Crystal record: Ca3CdRu2Zn6 (R3m)

Ca3CdRu2Zn6 was built from Ca2RuZn3 (R-3m) by replacing 25% of the Ca by Cd in an ordered pattern.

The DFT code relaxed the cell in r2SCAN, with the DFT code's soft PAW datasets, plane waves to 500 eV, Gaussian smearing of 0.1 eV. A copy was also relaxed with PBEsol and the machine-learned potential PET-OMAD-S.

Computing times, on virtual CPUs of a shared AMD EPYC server
Method | k-points | One run
r2SCAN | 7×7×7 | 2.7 min on 1 CPU
PBEsol | 7×7×7 | 1.7 min on 1 CPU
PET-OMAD-S | n/a | under 1 s on 1 CPU
One run is the wall time to compute the 12-atom cell from scratch, at fixed geometry with those k-points, plus any analysis of its bands, orbitals and charges, which differs between methods.

The density of states is a broadened average over interpolated bands, and can be 20% or more from the value at the Fermi level itself.

The crystal is trigonal (R3m). Its primitive cell in POSCAR format:
Ca3CdRu2Zn6
1.0
-5.3836 0 0
2.6918 -4.6624 0
0 3.1083 8.5508
Cd Ca Zn Ru
1 3 6 2
Direct
0.1817 0.3634 0.5451
0.6869 0.3737 0.0606
0.3092 0.6185 0.9277
0.8172 0.6345 0.4517
0.2507 0.5015 0.2533
0.7491 0.4982 0.7507
0.7518 0.0025 0.2533
0.2525 0.0016 0.7507
0.2507 0.0025 0.2533
0.7491 0.0016 0.7507
0.0002 0.0005 0.0007
0.5008 0.0015 0.5023

Property | Method and value
Formation energy (eV/atom) | r2SCAN gives −0.242, PBEsol gives −0.214, PET-OMAD-S gives −0.223
Volume per atom (Å³) | r2SCAN gives 17.89, PBEsol gives 17.46, PET-OMAD-S gives 17.41
Bulk modulus (GPa) | PBEsol gives 86, PET-OMAD-S gives 84
Density of states within 0.4 eV of E_F (states/eV per atom) | r2SCAN gives 0.40, PBEsol gives 0.43
Shear modulus (GPa) | PBEsol gives 37, PET-OMAD-S gives 35
Debye temperature from elasticity (K) | PBEsol gives 307, PET-OMAD-S gives 295

It has no band gap in r2SCAN.

At 0 K, r2SCAN finds no imaginary vibration at the zone centre. Its r2SCAN energy of mixing from Ca2RuZn3 and Cd2RuZn3 in the R-3m structure is −31 meV/atom.